Monoclinic FeRuRh10 from first principles

This crystal was modelled from RuIr5 (Cmmm) by replacing Ir by Rh, then replacing 50% of the Ru by Fe in an ordered pattern.

r2SCAN: meta-GGA DFT (our DFT code), gave the structure
HSE06: hybrid DFT (our DFT code), relaxed for itself
PBEsol: plane-wave DFT (our DFT code), relaxed for itself

Computing times, on virtual CPUs of a shared AMD EPYC server
Method | k-points | One run
r2SCAN (our DFT code) | 6×6×6 | 2.9 min on 2 CPUs
PBEsol (our DFT code) | 6×6×6 | 2 min on 2 CPUs
r2SCAN (our DFT code, second run) | 6×6×6 | 2.3 min on 2 CPUs
HSE06 (our DFT code) | 6×6×6 | 6.7 min on 16 CPUs
PBEsol+DMFT (w2dynamics) | 6×6×6 | not given
One run is the wall time to compute the 12-atom cell from scratch, at fixed geometry with those k-points, plus any analysis of its bands, orbitals and charges, which differs between methods. DMFT's k-points and times are for primitive cells, which can have fewer atoms, and one run covers its bands and all the iterations of its loop.

r2SCAN tends to overstate a metal's moments. HSE06 tends to make a metal's bands too wide and its moments too large, so a GGA is often nearer to measurement. Bulk FeRuRh10 was computed with parallel spins. At its relaxed geometry under PBEsol, the lower of two antiparallel starts ends about 95 meV per magnetic atom lower, so the moment, gap and stability given are not the ground state's. That test may not hold for r2SCAN, which finds much larger moments.

Monoclinic, C2/m (No. 12), with a = 7.587 Å, b = 7.608 Å, c = 5.974 Å, β = 108.5°
Fe 2a (0, 0, 0)
Ru 2b (0, 1/2, 0)
Rh 4e (1/4, 1/4, 0), 4i (0.168, 0, 0.672), 4i (0.331, 0, 0.326), 8j (0.083, 0.251, 0.331)

At 0 K, r2SCAN finds no imaginary vibration at the zone centre. Its r2SCAN energy of mixing from RuRh5 and FeRh5 in the Cmmm structure is −4 meV/atom.

Property | Method and value
Formation energy (eV/atom) | r2SCAN gives −0.025, PBEsol gives −0.003
Spin moment per atom (μB) | r2SCAN gives 0.35, HSE06 gives 0.54, PBEsol gives 0.26
Volume per atom (Å³) | r2SCAN gives 13.63, PBEsol gives 13.35
Bulk modulus (GPa) | PBEsol gives 284

It has no band gap in r2SCAN, and the states at the Fermi level are mainly Rh d. It has none in HSE06 either. VdW-DF2 in the program VASP disagrees on the volume per atom, giving 15.13 Å³. The machine-learned potential PET-OMat-S disagrees on the bulk modulus, giving 208 GPa. Dynamical mean-field theory (PBEsol+DMFT in w2dynamics; U = 6.6 eV and J = 0.82 eV on Fe d; U = 4.5 eV and J = 0.67 eV on Rh d; U = 4.7 eV and J = 0.62 eV on Ru d) describes the paramagnet at 600 K. Such results depend on U and J. The paramagnet is a metal whose carriers scatter off the localised d electrons of Fe, so no mass enhancement is given. It has unscreened d moments of up to 2.5 μB.